Relaxed structures: CuInTe2

In CuInTe2, every Cu atom was replaced by Li, Ag or Au. Each began in the structure of CuInTe2, and the atoms and the lattice relaxed within its symmetry.

CuInTe2 (I-42d), relaxed in PBEsol+D3 (GPAW):
{"group": "I-42d", "cell": {"a": 6.1, "c": 12.27}, "sites": [["Cu", "4a", 0, 0, 0], ["In", "4b", 0, 0, 0.5], ["Te", "8d", 0.2141, 0.75, 0.125]]}

LiInTe2 (I-42d), relaxed in r2SCAN (our DFT code):
{"group": "I-42d", "cell": {"a": 6.492, "c": 12.674}, "sites": [["In", "4b", 0, 0, 0.5], ["Li", "4a", 0, 0, 0], ["Te", "8d", 0.2448, 0.75, 0.125]]}

AuInTe2 (I-42d), relaxed in PBEsol (our DFT code):
{"group": "I-42d", "cell": {"a": 6.387, "c": 12.792}, "sites": [["Au", "4a", 0, 0, 0], ["In", "4b", 0, 0, 0.5], ["Te", "8d", 0.2343, 0.75, 0.125]]}
